Relaxed structures: SnCu

The crystal structure of SnCu was changed from P63/mmc to P6/mmm or CuPt type. The composition was held, and the atoms and the lattice relaxed within each structure's symmetry.

SnCu (P6/mmm), relaxed in BEEF-vdW (VASP):
{"group": "P6/mmm", "cell": {"a": 5.49, "c": 4.708}, "sites": [["Cu", "3f", 0, 0.5, 0], ["Sn", "1a", 0, 0, 0], ["Sn", "2d", "1/3", "2/3", 0.5]]}

SnCu (P6/mmm), relaxed in LDA (GPAW):
{"group": "P6/mmm", "cell": {"a": 5.284, "c": 4.482}, "sites": [["Cu", "3f", 0, 0.5, 0], ["Sn", "1a", 0, 0, 0], ["Sn", "2d", "1/3", "2/3", 0.5]]}

SnCu (P6/mmm), relaxed in r2SCAN+rVV10 (VASP):
{"group": "P6/mmm", "cell": {"a": 5.36, "c": 4.551}, "sites": [["Cu", "3f", 0, 0.5, 0], ["Sn", "1a", 0, 0, 0], ["Sn", "2d", "1/3", "2/3", 0.5]]}

SnCu (R-3m), unstable to distortion according to a learned potential, relaxed in r2SCAN (VASP):
{"group": "R-3m", "cell": {"a": 3.298, "c": 11.877}, "sites": [["Cu", "3a", 0, 0, 0], ["Sn", "3b", 0, 0, 0.5]]}

SnCu (R-3m), unstable to distortion according to a learned potential, relaxed in PBEsol (VASP):
{"group": "R-3m", "cell": {"a": 3.266, "c": 11.824}, "sites": [["Cu", "3a", 0, 0, 0], ["Sn", "3b", 0, 0, 0.5]]}

SnCu (R-3m), unstable to distortion according to a learned potential, relaxed in BEEF-vdW (VASP):
{"group": "R-3m", "cell": {"a": 3.358, "c": 12.179}, "sites": [["Cu", "3a", 0, 0, 0], ["Sn", "3b", 0, 0, 0.5]]}

SnCu (R-3m), unstable to distortion according to a learned potential, relaxed in LDA (GPAW):
{"group": "R-3m", "cell": {"a": 3.242, "c": 11.567}, "sites": [["Cu", "3a", 0, 0, 0], ["Sn", "3b", 0, 0, 0.5]]}

SnCu (R-3m), unstable to distortion according to a learned potential, relaxed in r2SCAN+rVV10 (VASP):
{"group": "R-3m", "cell": {"a": 3.281, "c": 11.835}, "sites": [["Cu", "3a", 0, 0, 0], ["Sn", "3b", 0, 0, 0.5]]}
